Relaxed structures from a DFT study of B on O's site in Dy2O3 (Ia-3)

They can include metastable forms and reference structures, such as a clean host or a free molecule. Learned potentials proposed many of the starting structures, and made any amorphous part.

A periodic cell (BDy32O47, charge -3), relaxed in r2SCAN:
80
Lattice="0 0 -10.5989 0 10.5989 0 10.5989 0 0" pbc="T T T"
Dy 0.01 0.007 -10.596
Dy 7.938 2.305 -10.58
Dy 2.62 3.004 -10.578
Dy 10.567 5.322 -10.571
Dy 7.936 7.618 -10.585
O 3.823 1.374 -9.578
O 1.474 6.697 -9.588
O 9.117 9.209 -9.578
O 6.778 3.927 -9.516
O 4.281 9.057 -9.273
O 9.542 1.505 -9.225
O 1.01 3.822 -9.225
O 6.351 6.762 -9.213
O 6.654 1.026 -9.132
O 3.937 4.25 -9.102
O 9.212 6.36 -9.06
O 1.395 9.507 -9.137
Dy 5.318 2.633 -8.281
Dy 0.012 7.944 -8.266
Dy 2.323 5.348 -7.989
Dy 3.035 10.566 -7.984
Dy 8.267 10.566 -7.976
Dy 7.642 5.263 -7.903
Dy 0.022 2.62 -7.564
Dy 5.306 7.924 -7.612
O 1.399 0.996 -7.026
O 3.953 6.333 -6.804
O 6.665 9.509 -6.817
O 4.357 1.379 -6.741
O 9.264 4.243 -6.712
O 1.063 6.779 -6.656
O 9.501 9.059 -6.727
O 6.392 3.762 -6.643
O 8.994 1.333 -6.461
O 1.608 3.984 -6.501
O 6.813 6.648 -6.357
O 3.816 9.181 -6.353
Dy 2.682 2.374 -5.408
Dy 0.03 0.078 -5.331
Dy 5.332 5.272 -5.295
Dy 2.64 7.59 -5.295
Dy 7.997 8.259 -5.312
Dy 5.313 10.569 -5.301
Dy 8.062 2.936 -5.214
Dy 0.131 5.06 -5.153
O 3.901 3.931 -4.287
O 9.149 6.661 -4.266
O 1.495 9.203 -4.28
O 6.813 1.348 -4.246
B 0.883 1.838 -4.119
O 4.261 6.77 -3.93
O 6.362 9.062 -3.931
O 4.008 0.998 -3.817
O 9.388 3.948 -3.759
O 6.654 4.265 -3.775
O 1.404 6.34 -3.779
O 9.205 9.492 -3.829
Dy 5.301 2.626 -3.014
Dy 0.014 7.965 -3.026
Dy 2.228 0.148 -2.767
Dy 2.967 5.188 -2.685
Dy 7.669 10.597 -2.671
Dy 8.246 5.378 -2.633
Dy 5.259 7.96 -2.323
Dy 10.553 2.709 -2.205
O 6.613 6.391 -1.465
O 3.917 9.559 -1.516
O 9.167 1.029 -1.397
O 6.341 1.495 -1.38
O 4.263 3.771 -1.364
O 1.371 4.345 -1.38
O 9.533 6.852 -1.357
O 1.024 9.133 -1.4
O 3.778 6.64 -1.057
O 6.799 9.232 -1.052
O 1.469 1.399 -0.955
O 8.98 4.029 -0.948
Dy 5.281 0.002 -0.054
Dy 2.628 8.304 -0.069
Dy 5.288 5.294 -0.003

A periodic cell (BDy32O47, charge -1), relaxed in r2SCAN:
80
Lattice="0 0 -10.5989 0 10.5989 0 10.5989 0 0" pbc="T T T"
Dy 7.942 2.283 -10.565
Dy 2.669 3.004 -10.579
Dy 10.596 5.308 -10.558
Dy 2.652 8.273 -10.59
Dy 0.005 10.562 -10.563
O 1.467 6.705 -9.582
O 9.139 9.179 -9.596
O 3.791 1.365 -9.55
O 6.808 3.915 -9.534
O 9.576 1.478 -9.238
O 1.047 3.798 -9.239
O 6.353 6.786 -9.242
O 4.255 9.098 -9.232
O 6.635 1.029 -9.128
O 3.972 4.254 -9.137
O 9.224 6.354 -9.081
O 1.383 9.538 -9.079
Dy 5.306 2.644 -8.266
Dy 0.002 7.941 -8.248
Dy 2.388 5.365 -8.021
Dy 8.222 10.521 -8.018
Dy 2.987 0.007 -7.917
Dy 7.625 5.278 -7.922
Dy 5.306 7.941 -7.615
Dy 0.005 2.64 -7.533
O 9.257 4.284 -6.78
O 3.961 6.363 -6.783
O 6.637 9.53 -6.788
O 1.366 1.001 -6.743
O 4.252 1.496 -6.674
O 6.374 3.781 -6.664
O 1.094 6.796 -6.669
O 9.503 9.097 -6.676
O 8.9 1.291 -6.559
O 1.719 3.996 -6.559
O 6.801 6.66 -6.355
O 3.806 9.224 -6.347
Dy 5.276 0.012 -5.304
Dy 10.436 0.126 -5.31
Dy 2.555 2.432 -5.302
Dy 8.067 2.89 -5.284
Dy 0.164 5.141 -5.287
Dy 5.34 5.278 -5.298
Dy 2.653 7.628 -5.3
Dy 7.953 8.256 -5.294
B 0.004 2.644 -4.495
O 3.845 3.937 -4.269
O 9.138 6.624 -4.272
O 1.469 9.326 -4.258
O 6.77 1.354 -4.249
O 4.267 6.789 -3.925
O 6.333 9.099 -3.923
O 3.848 1.065 -3.811
O 9.641 3.734 -3.832
O 6.717 4.229 -3.8
O 1.411 6.375 -3.801
O 9.192 9.507 -3.806
Dy 5.3 2.643 -3.016
Dy 10.596 7.942 -3.027
Dy 7.626 0.005 -2.655
Dy 2.983 5.269 -2.658
Dy 8.324 5.285 -2.669
Dy 2.354 10.532 -2.615
Dy 5.319 7.925 -2.316
Dy 10.595 2.644 -2.07
O 6.703 6.329 -1.53
O 3.928 9.532 -1.515
O 9.201 0.991 -1.404
O 6.333 1.491 -1.378
O 4.269 3.792 -1.384
O 1.399 4.307 -1.408
O 9.566 6.794 -1.385
O 1.067 9.075 -1.37
O 1.528 1.346 -1.079
O 9.062 3.945 -0.995
O 3.824 6.657 -1.035
O 6.792 9.218 -1.035
Dy 5.287 0.002 -0.01
Dy 5.343 5.276 -0.024
Dy 7.967 7.587 -0.015

A periodic cell (BDy32O47, charge +1), relaxed in r2SCAN:
80
Lattice="0 0 -10.5989 0 10.5989 0 10.5989 0 0" pbc="T T T"
Dy 5.259 0.025 -10.579
Dy 7.931 2.368 -10.585
Dy 0.005 5.309 -10.584
Dy 0.092 10.593 -10.527
O 3.799 1.399 -9.552
O 6.84 3.934 -9.575
O 1.486 6.707 -9.559
O 9.128 9.255 -9.547
O 9.56 1.527 -9.299
O 1.068 3.833 -9.236
O 6.365 6.8 -9.236
O 4.259 9.122 -9.238
O 6.681 1.073 -9.118
O 3.959 4.282 -9.12
O 9.236 6.374 -9.098
O 1.385 9.572 -9.081
Dy 5.313 2.679 -8.289
Dy 0.01 7.949 -8.271
Dy 8.29 0.027 -7.961
Dy 2.345 5.345 -7.978
Dy 7.637 5.314 -7.958
Dy 3.022 0.021 -7.947
Dy 0.024 2.695 -7.631
Dy 5.313 7.966 -7.639
O 1.42 1.107 -6.807
O 9.255 4.273 -6.798
O 3.967 6.37 -6.808
O 6.696 9.553 -6.819
O 4.316 1.475 -6.709
O 6.379 3.831 -6.686
O 1.071 6.816 -6.671
O 9.582 9.145 -6.607
O 9.138 1.383 -6.378
O 1.534 3.972 -6.414
O 6.852 6.708 -6.363
O 3.816 9.231 -6.365
Dy 0.111 0.063 -5.388
Dy 2.738 2.454 -5.364
Dy 5.28 0.014 -5.341
Dy 7.974 2.997 -5.305
Dy 0.055 5.28 -5.298
Dy 5.348 5.337 -5.309
Dy 2.678 7.622 -5.315
Dy 7.94 8.271 -5.346
O 6.777 1.382 -4.282
O 3.897 3.97 -4.294
O 1.499 9.253 -4.289
O 9.153 6.762 -4.233
O 9.536 3.854 -3.931
O 4.272 6.81 -3.937
O 6.373 9.073 -3.947
O 3.958 1.048 -3.833
O 6.702 4.277 -3.818
O 1.411 6.356 -3.802
O 9.296 9.769 -3.512
Dy 5.298 2.689 -3.021
Dy 0.094 7.891 -2.958
B 9.979 0.242 -2.874
Dy 2.281 0.076 -2.689
Dy 3.014 5.273 -2.68
Dy 8.308 5.319 -2.659
Dy 7.324 10.585 -2.64
Dy 0.145 2.761 -2.406
Dy 5.266 7.932 -2.3
O 9.301 0.804 -1.776
O 1.398 4.331 -1.461
O 6.688 6.365 -1.503
O 3.907 9.596 -1.524
O 6.367 1.527 -1.367
O 4.287 3.817 -1.383
O 9.573 6.796 -1.37
O 1.062 9.098 -1.343
O 9.156 3.87 -1.098
O 1.476 1.426 -1.041
O 3.811 6.677 -1.05
O 6.729 9.223 -1.009
Dy 2.668 3.025 -0.009
Dy 5.315 5.318 -0.017
Dy 7.962 7.629 -0.002
Dy 2.667 8.293 -0.011

A periodic cell (BDy32O47, charge +1, atomic moments summing to 1.2 μB), relaxed in r2SCAN:
80
Lattice="0 0 -10.5989 0 10.5989 0 10.5989 0 0" pbc="T T T"
Dy 5.276 0.019 -10.583
Dy 0.023 5.307 -10.596
Dy 2.69 8.272 -10.578
Dy 0.081 10.576 -10.575
O 6.856 3.923 -9.58
O 1.496 6.691 -9.552
O 9.136 9.241 -9.552
O 3.807 1.398 -9.548
O 9.58 1.514 -9.308
O 1.077 3.827 -9.238
O 6.369 6.799 -9.236
O 4.27 9.137 -9.22
O 6.689 1.068 -9.129
O 3.97 4.275 -9.111
O 9.243 6.359 -9.104
O 1.386 9.575 -9.073
Dy 5.334 2.676 -8.298
Dy 0.01 7.954 -8.28
Dy 8.288 0.014 -7.98
Dy 2.349 5.336 -7.971
Dy 7.638 5.307 -7.952
Dy 3.001 0.025 -7.949
Dy 0.018 2.69 -7.637
Dy 5.32 7.965 -7.634
O 9.256 4.267 -6.798
O 3.975 6.363 -6.806
O 6.678 9.571 -6.807
O 1.404 1.113 -6.731
O 4.285 1.519 -6.7
O 6.386 3.819 -6.674
O 1.082 6.829 -6.684
O 9.558 9.129 -6.611
O 9.12 1.387 -6.436
O 1.526 3.975 -6.39
O 6.855 6.712 -6.353
O 3.807 9.24 -6.376
Dy 0.023 0.053 -5.36
Dy 2.751 2.433 -5.373
Dy 5.261 0.012 -5.339
Dy 8.006 2.965 -5.277
Dy 0.036 5.335 -5.322
Dy 5.36 5.337 -5.305
Dy 2.679 7.627 -5.313
Dy 7.933 8.291 -5.322
O 6.706 1.395 -4.298
O 3.872 3.983 -4.291
O 1.517 9.255 -4.285
O 9.145 6.766 -4.239
O 9.591 3.896 -3.946
O 4.284 6.818 -3.934
O 6.345 9.105 -3.947
O 3.864 1.081 -3.842
O 6.713 4.266 -3.808
O 1.407 6.366 -3.813
O 9.296 9.707 -3.518
B 9.934 0.349 -2.96
Dy 5.285 2.696 -3.023
Dy 0.084 7.927 -2.949
Dy 7.38 0.023 -2.672
Dy 3.014 5.311 -2.666
Dy 8.323 5.329 -2.666
Dy 2.287 -0.001 -2.639
Dy 0.063 2.725 -2.392
Dy 5.293 7.939 -2.296
O 9.3 0.811 -1.692
O 1.399 4.309 -1.494
O 6.7 6.359 -1.503
O 3.926 9.575 -1.506
O 6.352 1.531 -1.383
O 4.276 3.826 -1.389
O 9.579 6.789 -1.369
O 1.114 9.048 -1.317
O 1.507 1.414 -1.054
O 9.161 3.858 -1.105
O 3.832 6.675 -1.042
O 6.756 9.237 -1.026
Dy 7.946 2.334 -0.005
Dy 2.671 3.021 -0.015
Dy 5.331 5.307 -0.014
Dy 7.969 7.63 -0.008

A periodic cell (BDy32O47, charge +3), relaxed in r2SCAN:
80
Lattice="0 0 -10.5989 0 10.5989 0 10.5989 0 0" pbc="T T T"
Dy 5.279 0.002 -10.556
Dy 7.895 2.363 -10.551
Dy 0.02 5.314 -10.56
Dy 2.673 8.265 -10.577
Dy 0.083 10.584 -10.527
O 6.83 3.932 -9.565
O 9.133 9.247 -9.562
O 3.798 1.381 -9.549
O 1.493 6.685 -9.548
O 9.554 1.515 -9.306
O 1.067 3.806 -9.23
O 6.365 6.795 -9.229
O 4.244 9.115 -9.221
O 6.675 1.067 -9.11
O 3.949 4.266 -9.109
O 9.237 6.349 -9.1
O 1.372 9.582 -9.069
Dy 5.323 2.685 -8.307
Dy 0 7.927 -8.292
Dy 3.01 -0.001 -7.96
Dy 8.268 0.004 -7.979
Dy 2.335 5.321 -7.96
Dy 7.629 5.303 -7.949
Dy 0.007 2.683 -7.619
Dy 5.295 7.943 -7.637
O 9.237 4.244 -6.792
O 3.956 6.347 -6.794
O 6.655 9.562 -6.802
O 1.428 1.099 -6.698
O 4.311 1.518 -6.709
O 6.371 3.808 -6.671
O 1.066 6.821 -6.677
O 9.522 9.066 -6.641
O 9.142 1.335 -6.382
O 1.501 3.955 -6.359
O 6.826 6.692 -6.356
O 3.796 9.237 -6.363
Dy 2.838 2.421 -5.461
Dy 0.068 10.507 -5.49
Dy 7.971 2.961 -5.302
Dy 0.011 5.337 -5.335
Dy 5.344 5.322 -5.3
Dy 2.681 7.606 -5.311
Dy 7.886 8.246 -5.35
Dy 5.273 10.582 -5.335
O 6.711 1.369 -4.265
O 3.85 3.968 -4.277
O 1.501 9.244 -4.259
O 9.125 6.764 -4.226
O 3.764 1.121 -3.861
O 9.631 3.821 -3.945
O 4.281 6.806 -3.929
O 6.352 9.095 -3.941
O 6.715 4.241 -3.809
O 1.395 6.341 -3.805
O 9.356 9.813 -3.561
B 9.975 0.341 -3
Dy 5.283 2.696 -3.006
Dy 0.084 7.867 -2.946
Dy 3.028 5.323 -2.653
Dy 8.301 5.322 -2.662
Dy 2.352 10.53 -2.599
Dy 7.352 10.583 -2.632
Dy 0.034 2.82 -2.278
Dy 5.3 7.907 -2.292
O 9.372 0.825 -1.84
O 1.403 4.314 -1.489
O 6.7 6.339 -1.499
O 3.936 9.554 -1.498
O 6.361 1.51 -1.363
O 4.272 3.822 -1.381
O 9.579 6.767 -1.366
O 1.066 9.09 -1.34
O 1.5 1.406 -1.124
O 9.14 3.853 -1.078
O 3.822 6.682 -1.038
O 6.748 9.217 -1.015
Dy 2.676 3.006 -0.003
Dy 5.311 5.316 0
Dy 7.963 7.612 0.001

A periodic cell (BDy32O47, charge -2, atomic moments summing to 0.8 μB), relaxed in r2SCAN:
80
Lattice="0 0 -10.5989 0 10.5989 0 10.5989 0 0" pbc="T T T"
Dy 7.936 2.303 -10.585
Dy 2.626 2.999 -10.593
Dy 10.575 5.327 -10.58
Dy 7.934 7.618 -10.587
O 3.809 1.37 -9.571
O 1.478 6.695 -9.576
O 9.114 9.215 -9.573
O 6.78 3.929 -9.529
O 4.27 9.073 -9.258
O 9.551 1.501 -9.233
O 1.016 3.816 -9.237
O 6.346 6.768 -9.215
O 6.66 1.03 -9.127
O 3.929 4.246 -9.104
O 9.213 6.357 -9.07
O 1.385 9.531 -9.121
Dy 5.315 2.636 -8.293
Dy 0.007 7.943 -8.275
Dy 2.313 5.331 -7.979
Dy 3.019 10.574 -7.968
Dy 8.275 10.577 -7.97
Dy 7.633 5.27 -7.917
Dy 0.015 2.629 -7.6
Dy 5.303 7.93 -7.612
O 1.397 1.029 -6.923
O 3.946 6.329 -6.807
O 6.671 9.518 -6.816
O 4.349 1.4 -6.73
O 6.377 3.77 -6.653
O 9.26 4.234 -6.737
O 1.051 6.777 -6.658
O 9.514 9.065 -6.714
O 1.572 3.958 -6.472
O 9.045 1.344 -6.437
O 6.809 6.652 -6.356
O 3.812 9.191 -6.35
Dy 2.73 2.371 -5.387
Dy 0.022 0.014 -5.331
Dy 5.329 5.285 -5.297
Dy 2.645 7.584 -5.299
Dy 7.984 8.262 -5.311
Dy 5.319 10.571 -5.3
Dy 8.022 2.951 -5.241
Dy 0.095 5.129 -5.189
O 3.881 3.93 -4.285
O 9.142 6.665 -4.269
O 1.5 9.184 -4.271
O 6.819 1.35 -4.248
B 0.918 1.777 -4.057
O 4.261 6.775 -3.929
O 6.363 9.066 -3.931
O 4.014 1.01 -3.812
O 9.398 3.935 -3.808
O 6.651 4.266 -3.785
O 1.398 6.333 -3.787
O 9.216 9.499 -3.827
Dy 5.311 2.631 -3.004
Dy 0.013 7.952 -3.016
Dy 2.268 0.089 -2.736
Dy 2.975 5.221 -2.673
Dy 7.66 10.595 -2.666
Dy 8.249 5.365 -2.643
Dy 5.269 7.956 -2.318
Dy 10.532 2.726 -2.222
O 6.622 6.38 -1.47
O 3.919 9.558 -1.515
O 9.171 1.037 -1.414
O 6.341 1.493 -1.377
O 4.257 3.778 -1.369
O 1.368 4.337 -1.404
O 9.532 6.841 -1.36
O 1.033 9.122 -1.393
O 3.779 6.65 -1.053
O 6.796 9.231 -1.051
O 1.473 1.395 -1.007
O 9.007 4.008 -0.977
Dy 0.003 0.003 -0.012
Dy 5.286 0.001 -0.041
Dy 5.285 5.296 -0.001
Dy 2.633 8.303 -0.048

A periodic cell (BDy32O47, atomic moments summing to 0.6 μB), relaxed in r2SCAN:
80
Lattice="0 0 -10.5989 0 10.5989 0 10.5989 0 0" pbc="T T T"
Dy 7.937 2.284 -10.565
Dy 2.679 3.001 -10.571
Dy 0.003 5.314 -10.551
Dy 2.658 8.269 -10.589
Dy 0.007 10.56 -10.56
O 1.477 6.699 -9.567
O 9.139 9.18 -9.591
O 3.8 1.366 -9.544
O 6.805 3.914 -9.536
O 9.571 1.478 -9.235
O 1.051 3.797 -9.228
O 6.352 6.788 -9.244
O 4.254 9.098 -9.23
O 6.639 1.032 -9.124
O 3.969 4.255 -9.13
O 9.226 6.352 -9.083
O 1.385 9.539 -9.083
Dy 5.303 2.643 -8.276
Dy 0.002 7.949 -8.263
Dy 2.381 5.347 -8.01
Dy 8.226 10.528 -8.018
Dy 2.989 0.001 -7.928
Dy 7.615 5.294 -7.938
Dy 5.306 7.943 -7.614
Dy 0.001 2.639 -7.525
O 9.241 4.288 -6.781
O 3.952 6.364 -6.781
O 6.647 9.529 -6.784
O 1.37 1 -6.746
O 4.242 1.51 -6.663
O 6.365 3.784 -6.666
O 1.076 6.803 -6.665
O 9.525 9.102 -6.667
O 8.896 1.291 -6.529
O 1.68 4.008 -6.502
O 6.799 6.661 -6.352
O 3.809 9.228 -6.348
Dy 5.283 0.002 -5.3
Dy 10.458 0.088 -5.33
Dy 2.605 2.399 -5.327
Dy 7.988 2.916 -5.341
Dy 0.122 5.246 -5.346
Dy 5.326 5.293 -5.296
Dy 2.661 7.635 -5.295
Dy 7.946 8.264 -5.298
B 10.581 2.647 -4.515
O 6.778 1.357 -4.252
O 3.836 3.936 -4.262
O 9.14 6.608 -4.276
O 1.47 9.322 -4.259
O 9.702 3.642 -3.857
O 4.263 6.792 -3.925
O 6.336 9.099 -3.924
O 3.85 1.066 -3.815
O 6.733 4.223 -3.812
O 1.398 6.363 -3.812
O 9.199 9.519 -3.806
Dy 5.301 2.643 -3.01
Dy 0.003 7.947 -3.015
Dy 2.991 5.285 -2.65
Dy 8.315 5.287 -2.649
Dy 2.364 10.524 -2.608
Dy 7.613 10.595 -2.646
Dy 5.32 7.926 -2.313
Dy 0.01 2.643 -2.028
O 6.709 6.321 -1.536
O 3.934 9.53 -1.51
O 9.21 0.999 -1.423
O 6.335 1.487 -1.377
O 4.269 3.796 -1.383
O 1.398 4.293 -1.418
O 9.565 6.79 -1.386
O 1.067 9.072 -1.369
O 1.538 1.339 -1.067
O 9.068 3.947 -1.001
O 3.829 6.657 -1.037
O 6.793 9.214 -1.037
Dy 5.339 5.277 -0.022
Dy 7.966 7.589 -0.013
Dy 5.29 10.597 -0.005

A periodic cell (BDy32O47, charge +2, atomic moments summing to 0.6 μB), relaxed in r2SCAN:
80
Lattice="0 0 -10.5989 0 10.5989 0 10.5989 0 0" pbc="T T T"
Dy 5.271 0.02 -10.564
Dy 7.924 2.369 -10.581
Dy 0.014 5.309 -10.582
Dy 0.086 10.593 -10.527
O 3.798 1.396 -9.551
O 6.84 3.938 -9.579
O 1.489 6.703 -9.561
O 9.13 9.256 -9.555
O 9.563 1.529 -9.304
O 1.074 3.825 -9.236
O 6.364 6.806 -9.237
O 4.248 9.125 -9.232
O 6.682 1.076 -9.118
O 3.956 4.277 -9.117
O 9.237 6.367 -9.105
O 1.379 9.585 -9.077
Dy 5.321 2.684 -8.299
Dy 0.007 7.943 -8.286
Dy 3.014 0.021 -7.95
Dy 8.283 0.025 -7.972
Dy 2.344 5.344 -7.975
Dy 7.632 5.316 -7.961
Dy 0.018 2.699 -7.63
Dy 5.306 7.965 -7.641
O 1.419 1.11 -6.754
O 9.25 4.271 -6.805
O 3.963 6.369 -6.804
O 6.681 9.565 -6.816
O 4.295 1.515 -6.701
O 6.374 3.83 -6.684
O 1.072 6.829 -6.678
O 9.563 9.118 -6.619
O 9.146 1.371 -6.38
O 1.524 3.975 -6.392
O 6.843 6.71 -6.364
O 3.808 9.245 -6.365
Dy 2.764 2.439 -5.375
Dy 0.083 10.597 -5.431
Dy 5.281 0.015 -5.346
Dy 7.974 2.988 -5.313
Dy 0.036 5.32 -5.326
Dy 5.349 5.342 -5.308
Dy 2.683 7.625 -5.316
Dy 7.916 8.27 -5.347
O 6.756 1.384 -4.276
O 3.883 3.977 -4.29
O 1.501 9.263 -4.272
O 9.144 6.77 -4.234
O 9.58 3.844 -3.956
O 4.276 6.816 -3.936
O 6.358 9.091 -3.946
O 3.895 1.083 -3.848
O 6.713 4.27 -3.82
O 1.406 6.356 -3.809
O 9.312 9.786 -3.525
Dy 5.301 2.701 -3.018
Dy 0.088 7.884 -2.954
B 9.95 0.3 -2.942
Dy 3.023 5.303 -2.669
Dy 8.313 5.321 -2.665
Dy 2.328 0.017 -2.647
Dy 7.325 10.585 -2.636
Dy 0.105 2.783 -2.371
Dy 5.282 7.921 -2.296
O 9.323 0.822 -1.798
O 1.406 4.325 -1.478
O 6.697 6.354 -1.505
O 3.92 9.585 -1.515
O 6.364 1.523 -1.369
O 4.282 3.824 -1.387
O 9.58 6.786 -1.371
O 1.064 9.115 -1.356
O 1.485 1.419 -1.087
O 9.166 3.857 -1.108
O 3.816 6.684 -1.046
O 6.734 9.222 -1.011
Dy 2.675 3.021 -0.011
Dy 5.316 5.322 -0.01
Dy 7.964 7.625 -0.005
Dy 2.668 8.289 0.001

A periodic cell (BDy32O47, charge +5), relaxed in r2SCAN:
80
Lattice="0 0 -10.5989 0 10.5989 0 10.5989 0 0" pbc="T T T"
Dy 5.347 0.009 -10.553
Dy 7.929 2.33 -10.577
Dy 5.288 5.345 -10.582
Dy 0.003 5.372 -10.563
Dy 7.944 7.638 -10.59
Dy 2.656 8.265 -10.53
O 3.776 1.398 -9.612
O 6.808 3.975 -9.574
O 9.101 9.258 -9.552
O 1.48 6.718 -9.511
O 9.552 1.5 -9.224
O 1.014 3.834 -9.23
O 6.335 6.838 -9.212
O 6.679 1.077 -9.103
O 3.901 4.291 -9.101
O 9.218 6.383 -9.088
O 4.206 9.145 -9.107
O 1.333 9.65 -9.072
Dy 5.329 2.717 -8.355
Dy 10.578 7.954 -8.273
Dy 3 0.043 -8.067
Dy 8.24 0.003 -8.003
Dy 2.288 5.327 -7.973
Dy 7.606 5.321 -7.963
Dy 10.478 2.783 -7.659
Dy 5.329 7.89 -7.651
O 4.325 1.541 -6.768
O 9.199 4.269 -6.795
O 3.906 6.397 -6.762
O 6.6 9.534 -6.814
O 6.322 3.819 -6.664
O 1.019 6.772 -6.649
O 9.467 9.082 -6.649
O 9.133 1.381 -6.364
O 1.458 3.838 -6.402
O 6.777 6.667 -6.346
O 1.708 0.623 -6.112
O 3.45 9.492 -6.044
Dy 2.914 2.519 -5.516
Dy 5.409 0.031 -5.357
Dy 7.918 3.001 -5.309
Dy 5.341 5.339 -5.289
Dy 10.576 5.308 -5.281
Dy 2.634 7.489 -5.275
Dy 7.875 8.222 -5.264
Dy 10.312 10.481 -5.342
B 2.543 10.338 -5.226
O 1.638 9.483 -4.384
O 3.35 0.632 -4.298
O 6.673 1.422 -4.229
O 3.881 3.869 -4.175
O 9.098 6.65 -4.237
O 9.627 3.695 -3.951
O 4.252 6.776 -3.911
O 6.319 9.145 -3.941
O 6.725 4.287 -3.787
O 1.358 6.401 -3.796
O 9.223 9.534 -3.75
Dy 5.427 2.823 -2.888
Dy 10.55 7.909 -2.923
Dy 7.574 0.016 -2.609
Dy 2.988 5.341 -2.597
Dy 8.281 5.347 -2.615
Dy 2.382 10.497 -2.4
Dy 5.316 7.944 -2.3
Dy 10.493 2.795 -2.168
O 9.205 1.091 -1.504
O 1.352 4.323 -1.475
O 6.675 6.356 -1.492
O 9.543 6.83 -1.366
O 1.08 9.083 -1.371
O 3.969 9.566 -1.419
O 6.323 1.505 -1.349
O 4.253 3.864 -1.349
O 1.474 1.434 -1.2
O 9.107 3.965 -1.019
O 3.799 6.715 -1.026
O 6.795 9.246 -1.042
Dy 10.543 0.011 -0.007
Dy 2.643 3.046 -0.011

A periodic cell (BDy32O47, charge +4, atomic moments summing to 0.5 μB), relaxed in r2SCAN:
80
Lattice="0 0 -10.5989 0 10.5989 0 10.5989 0 0" pbc="T T T"
Dy 5.336 0.023 -10.567
Dy 10.543 0.026 -10.597
Dy 7.935 2.345 -10.585
Dy 2.639 3.046 -10.595
Dy 5.287 5.355 -10.582
Dy 10.593 5.365 -10.582
Dy 7.937 7.643 -10.59
Dy 2.646 8.289 -10.555
O 3.794 1.41 -9.595
O 6.801 3.983 -9.567
O 1.475 6.73 -9.521
O 9.094 9.255 -9.54
O 9.543 1.513 -9.219
O 1.008 3.849 -9.23
O 6.33 6.847 -9.206
O 6.673 1.082 -9.097
O 3.905 4.301 -9.101
O 9.221 6.39 -9.091
O 4.216 9.142 -9.13
O 1.341 9.643 -9.082
Dy 5.315 2.716 -8.329
Dy 10.578 7.973 -8.255
Dy 3.01 0.04 -8.066
Dy 8.256 0.01 -7.988
Dy 2.285 5.326 -7.98
Dy 7.603 5.335 -7.963
Dy 10.472 2.793 -7.663
Dy 5.319 7.9 -7.639
O 9.201 4.282 -6.799
O 3.908 6.38 -6.771
O 6.609 9.538 -6.827
O 4.284 1.561 -6.732
O 6.346 3.824 -6.662
O 1.016 6.757 -6.652
O 9.493 9.126 -6.624
O 9.138 1.402 -6.362
O 1.457 3.835 -6.413
O 6.772 6.671 -6.342
O 1.746 0.517 -6.163
O 3.5 9.419 -6.086
Dy 5.418 0.048 -5.366
Dy 2.787 2.462 -5.405
Dy 7.932 3.018 -5.293
Dy 5.332 5.321 -5.296
Dy 10.569 5.296 -5.269
Dy 2.635 7.461 -5.279
Dy 7.898 8.238 -5.274
B 2.585 10.256 -5.254
Dy 10.36 10.559 -5.276
O 1.668 9.414 -4.409
O 3.415 0.515 -4.322
O 6.69 1.43 -4.228
O 3.876 3.852 -4.185
O 9.105 6.665 -4.243
O 9.553 3.783 -3.917
O 4.254 6.758 -3.911
O 6.33 9.148 -3.947
O 6.7 4.296 -3.778
O 1.361 6.376 -3.792
O 9.223 9.523 -3.745
Dy 5.423 2.82 -2.892
Dy 10.559 7.909 -2.936
Dy 7.582 0.02 -2.613
Dy 2.99 5.321 -2.598
Dy 8.287 5.342 -2.62
Dy 2.315 10.569 -2.437
Dy 5.297 7.966 -2.311
Dy 10.545 2.74 -2.238
O 9.202 1.091 -1.496
O 1.356 4.307 -1.473
O 6.663 6.376 -1.493
O 3.935 9.609 -1.451
O 6.328 1.514 -1.352
O 9.542 6.841 -1.37
O 1.064 9.106 -1.389
O 4.258 3.861 -1.345
O 1.465 1.425 -1.068
O 9.117 3.958 -1.034
O 3.789 6.722 -1.036
O 6.786 9.253 -1.045

A periodic cell (BDy32O47, charge +5), relaxed in r2SCAN:
80
Lattice="0 0 -10.5989 0 10.5989 0 10.5989 0 0" pbc="T T T"
Dy 5.353 5.354 -10.557
Dy 7.918 2.382 -10.506
Dy 2.808 3.14 -10.454
Dy 0.028 5.314 -10.495
Dy 7.968 7.604 -10.539
Dy 2.686 8.301 -10.548
Dy 5.321 10.591 -10.529
Dy 10.534 10.462 -10.343
O 3.714 1.354 -9.61
O 6.835 3.938 -9.517
O 1.507 6.691 -9.526
O 9.101 9.226 -9.451
O 9.579 1.512 -9.242
O 1.101 3.804 -9.176
O 6.39 6.805 -9.183
O 4.244 9.117 -9.19
O 6.679 1.073 -9.062
O 3.97 4.277 -9.062
O 9.263 6.327 -9.057
O 1.355 9.556 -8.999
Dy 5.36 2.679 -8.254
Dy 0.013 7.885 -8.21
Dy 8.247 0.027 -7.87
Dy 2.338 5.338 -7.901
Dy 7.641 5.302 -7.909
Dy 3.022 10.585 -7.908
Dy 0.03 2.687 -7.561
Dy 5.306 7.942 -7.603
O 9.252 4.247 -6.756
O 3.981 6.326 -6.773
O 6.668 9.556 -6.765
O 1.447 1.091 -6.652
O 4.305 1.515 -6.69
O 6.37 3.796 -6.643
O 1.09 6.805 -6.639
O 9.535 9.067 -6.586
O 9.178 1.337 -6.287
O 1.511 3.957 -6.295
O 6.838 6.681 -6.314
O 3.82 9.234 -6.296
Dy 0.099 10.488 -5.473
Dy 2.842 2.417 -5.398
Dy 5.329 0.006 -5.314
Dy 7.954 2.989 -5.287
Dy 5.356 5.314 -5.261
Dy 0.016 5.365 -5.317
Dy 2.729 7.548 -5.296
Dy 7.887 8.232 -5.319
O 1.537 9.137 -4.281
O 6.772 1.381 -4.218
O 3.876 3.955 -4.22
O 9.164 6.822 -4.157
O 9.585 3.89 -3.935
O 4.305 6.802 -3.88
O 6.407 9.124 -3.887
O 3.845 1.124 -3.832
O 6.73 4.265 -3.775
O 1.403 6.293 -3.73
O 9.496 9.903 -3.437
O 0.613 1.01 -3.326
Dy 5.339 2.704 -2.954
Dy 0.107 7.848 -2.892
B 10.126 0.332 -2.762
Dy 2.513 10.34 -2.811
Dy 3.069 5.309 -2.61
Dy 8.27 5.387 -2.628
Dy 7.421 10.595 -2.598
Dy 10.544 2.986 -2.332
Dy 5.345 7.912 -2.257
O 9.507 0.916 -1.663
O 3.989 9.533 -1.472
O 1.462 4.146 -1.43
O 6.72 6.366 -1.434
O 6.422 1.501 -1.325
O 4.33 3.834 -1.317
O 9.631 6.8 -1.299
O 1.08 9.346 -1.35
O 9.11 3.922 -1.053
O 3.827 6.693 -0.995
O 6.813 9.234 -0.978
